PtCu5In4 (P3m1)

This crystal was modelled from NiCu5Al4 (P3m1; itself made from Al by substitution) by replacing Ni by Pt, then replacing Al by In.

Method
Structure relaxed by PBEsol in our DFT code. Also run on that structure: the hybrid HSE06 (our DFT code). Relaxed separately: the machine-learned potential MACE-MPA-0.

Computing times, on virtual CPUs of a shared Intel Xeon server
Method | k-points | One run
PBEsol (our DFT code) | 14×14×2 | 2.8 min on 1 CPU
r2SCAN (VASP) | 14×14×2 | not given
HSE06 (our DFT code) | 13×13×2 | 2.7 min on 12 CPUs
MACE-MPA-0 | n/a | under 1 s on 1 CPU
One run is the wall time to compute the 10-atom cell from scratch, at fixed geometry with those k-points, plus any analysis of its bands, orbitals and charges, which differs between methods.

A machine-learned potential finds that this structure, once disturbed, distorts and gains at least 162 meV per atom. HSE06 tends to make a metal's bands too wide and its moments too large, so a GGA is often nearer to measurement. The density of states is a broadened average over interpolated bands, and can be 20% or more from the value at the Fermi level itself.

Properties
Method | Formation energy (eV/atom) | Volume per atom (Å³) | Density of states at E_F (states/eV per atom)
PBEsol | 0.211 | 16.87 | 0.42
HSE06 | n/a | n/a | 0.32
MACE-MPA-0 | 0.189 | 18.06 | n/a

It has no band gap in PBEsol. It has none in HSE06 either.

Stability
At 0 K, MACE-MPA-0 finds a vibration that is very soft or unstable. In PBEsol it is unstable against its elements.

Structure
The crystal is trigonal (P3m1). Its primitive cell in fractional coordinates:
a, b, c = 2.952, 2.952, 22.347 Å; α, β, γ = 90°, 90°, 120°
In 0 0 0.1054
In 0 0 0.3809
In 0.6667 0.3333 0.2427
In 0 0 0.5772
Pt 0 0 0.7596
Cu 0.6667 0.3333 0.0073
Cu 0.6667 0.3333 0.4808
Cu 0.6667 0.3333 0.6714
Cu 0 0 0.9273
Cu 0.6667 0.3333 0.8475